Computed properties of SnPt3SSe7 (P3m1)

SnPt3SSe7 was derived from TiPt3SSe7 (P3m1; itself made from PtSe2 by substitution) by replacing Ti by Sn.

Method
PBE+D3(BJ): plane-wave DFT, gave the structure
r2SCAN+D3(BJ)-ATM: meta-GGA DFT, at the PBE+D3(BJ) geometry

Computing times, on virtual CPUs of a shared Intel Xeon (Granite Rapids) server
Method | k-points | One run
PBE+D3(BJ) | 11×11×2 | 78 s on 4 CPUs
r2SCAN+D3(BJ)-ATM | 11×11×2 | 3.8 min on 1 CPU
HSE06 | 6×6×1 | 74 s on 12 CPUs
One run is the wall time to compute the 12-atom cell from scratch, at fixed geometry with those k-points, plus any analysis of its bands, orbitals and charges, which differs between methods.

The density of states is a broadened average over interpolated bands, and can be 20% or more from the value at the Fermi level itself. The formation energy's elemental references include the S8 molecule.

Properties
Property | PBE+D3(BJ) | r2SCAN+D3(BJ)-ATM
Formation energy (eV/atom) | −0.393 | n/a
Volume per atom (Å³) | 20.88 | n/a
Density of states within 0.4 eV of E_F (states/eV per atom) | 0.21 | 0.16

It has no band gap in PBE+D3(BJ).

Structure
The crystal is trigonal (P3m1). Its primitive cell in POSCAR format:
SnPt3SSe7
1.0
0 -3.2655 1.8854
0 0 -3.7707
20.3524 0 0
S Sn Se Pt
1 1 7 3
Direct
0 0 0.5783
0.6667 0.3333 0.5065
0 0 0.824
0.3333 0.6667 0.9359
0.3333 0.6667 0.6984
0 0 0.2991
0.3333 0.6667 0.427
0 0 0.0615
0.3333 0.6667 0.1733
0.6667 0.3333 0.9987
0.6667 0.3333 0.7615
0.6667 0.3333 0.2357